Relaxed structures: CuSb2GaTe5

In CuSb2GaTe5, one Te atom in 20 (site 5 of 5) was replaced by I or Bi. All runs used one cell of 36 atoms, in which the atoms and the lattice relaxed.

I substituting for Te (site 5 of 5) in CuSb2GaTe5 (P3m1), 1 in 20, relaxed in PBE+D3(BJ) (GPAW):
{"group": "P3m1", "cell": {"a": 8.27, "c": 16.475}, "sites": [["Cu", "1a", 0, 0, 0.1007], ["Cu", "3d", 0.5043, 0.0086, 0.0956], ["Ga", "1b", "1/3", "2/3", 0.914], ["Ga", "3d", 0.3316, 0.1658, 0.9113], ["I", "1a", 0, 0, 0.4219], ["Sb", "1c", "2/3", "1/3", 0.3047], ["Sb", "1c", "2/3", "1/3", 0.6903], ["Sb", "3d", 0.1673, 0.3346, 0.6867], ["Sb", "3d", 0.1716, 0.3431, 0.3009], ["Te", "1a", 0, 0, 0.8115], ["Te", "1b", "1/3", "2/3", 0.1879], ["Te", "1b", "1/3", "2/3", 0.5786], ["Te", "1c", "2/3", "1/3", 0.0071], ["Te", "3d", 0.001, 0.5005, 0.4122], ["Te", "3d", 0.0019, 0.5009, 0.8115], ["Te", "3d", 0.1678, 0.3355, 0.0119], ["Te", "3d", 0.3344, 0.1672, 0.1831], ["Te", "3d", 0.3381, 0.1691, 0.5813]]}

Bi substituting for Te (site 5 of 5) in CuSb2GaTe5 (P3m1), 1 in 20, relaxed in PBE+D3(BJ) (GPAW):
{"group": "P3m1", "cell": {"a": 8.264, "c": 16.304}, "sites": [["Bi", "1a", 0, 0, 0.4253], ["Cu", "1a", 0, 0, 0.1006], ["Cu", "3d", 0.0029, 0.5014, 0.102], ["Ga", "1b", "1/3", "2/3", 0.914], ["Ga", "3d", 0.334, 0.167, 0.9115], ["Sb", "1c", "2/3", "1/3", 0.3029], ["Sb", "1c", "2/3", "1/3", 0.6897], ["Sb", "3d", 0.163, 0.3259, 0.308], ["Sb", "3d", 0.1665, 0.3331, 0.6837], ["Te", "1a", 0, 0, 0.8079], ["Te", "1b", "1/3", "2/3", 0.1822], ["Te", "1b", "1/3", "2/3", 0.5742], ["Te", "1c", "2/3", "1/3", 0.0108], ["Te", "3d", 0.0007, 0.5004, 0.4125], ["Te", "3d", 0.0008, 0.5004, 0.8092], ["Te", "3d", 0.1662, 0.3323, 0.0107], ["Te", "3d", 0.3333, 0.1666, 0.1839], ["Te", "3d", 0.3365, 0.1682, 0.576]]}
